Computed properties of SrMg2P2O8 (R3m)

This crystal was built from Sr3V2O8 (R-3m) by replacing 66.7% of the Sr by Mg in an ordered pattern, then replacing V by P.

The geometry is from HSE06 (VASP, 520 eV cutoff) under symmetry constraints. Single-point runs followed with RPA@r2SCAN (VASP). Values from r2SCAN (VASP) follow a separate relaxation.

Computing times, on virtual CPUs of a shared Intel Xeon server
Method | k-points | One run
HSE06 (VASP) | 3×3×3 | 3 min on 8 CPUs
r2SCAN (VASP) | 5×5×5 | 2.7 min on 1 CPU
r2SCAN+rVV10 (VASP) | 5×5×5 | 5.3 min on 1 CPU
r2SCAN-L (VASP) | 5×5×5 | 2.4 min on 1 CPU
PBE0 (VASP) | 3×3×3 | 2.3 min on 8 CPUs
RPA@r2SCAN (VASP) | n/a | 55 min on 16 CPUs
HSE06+BSE (VASP) | 5×5×5 | 11 min on 16 CPUs
One run is the wall time to compute the 13-atom cell from scratch, at fixed geometry with those k-points, plus any analysis of its bands, orbitals and charges, which differs between methods. Semilocal runs correct the energies, forces and stresses of HSE06 (VASP) for a coarse k-mesh, and a single run's time leaves them out. The time of a method with +BSE in its name includes its semilocal bands and screening, but not the run whose gap it borrows. The RPA's time for a cell covers about twenty starts of its program, on the primitive cell and several k-meshes, which count as one run.

A machine-learned potential finds that this structure, once disturbed, distorts and gains at least 149 meV per atom. The formation energy's elemental references include orthorhombic P. The RPA's numerical error is about 5 meV per atom in a crystal with a clear gap and 15 in one without, or at times three times that, so it doesn't resolve smaller differences. The HSE06 k-mesh is coarse, which can put its gap about 0.05 eV off.

The crystal is trigonal, R3m (No. 160, hexagonal axes), with a = 5.236 Å, c = 18.363 Å. Its sites are O 3a (0, 0, 0.6852), 3a (0, 0, 0.3202), 9b (0.1726, 0.3453, 0.0948), 9b (0.0106, 0.5053, 0.2422); P 3a (0, 0, 0.6030), 3a (0, 0, 0.4011); Mg 3a (0, 0, 0.9932), 3a (0, 0, 0.7875); Sr 3a (0, 0, 0.1987). P has 4 O at 1.48 to 1.55 Å.

At 0 K, the machine-learned potential SevenNet-l3i5 finds it unstable, with imaginary vibration at the zone centre (down to 216i cm⁻¹).

Property | HSE06 | r2SCAN | RPA@r2SCAN
Band gap (eV) | 5.37 | 4.53 | n/a
Formation energy (eV/atom) | −2.654 | −2.781 | −2.757
Volume per atom (Å³) | 11.18 | 11.12 | n/a
Harmonic-mean electron mass (m_e) | n/a | 0.482 | n/a

In HSE06 the conduction edge is mainly Mg s and O s. Excitons were added by the Bethe-Salpeter equation (HSE06+BSE, in VASP), on PBEsol bands moved rigidly to the gap of HSE06. In tests, such excitons' binding energies lay up to 35% above those of published calculations. The ions are held still. In a polar crystal their screening weakens the real binding, at times severalfold if it is well under 1 eV. The equation's k-mesh and limited bands can put its refractive index 5% off, or 10% near the absorption edge. HSE06's gap is often 1 to 3 eV too narrow in a wide-gap crystal, and about 1 eV in a thin film, which puts the excitons too low by as much, and an index up to 15% too high. In HSE06+BSE, the lowest direct exciton's binding energy is 0.71 eV and the mean refractive index at 589 nm is 1.81. The binding energy counts from the smallest direct gap, and that exciton is dark or weak.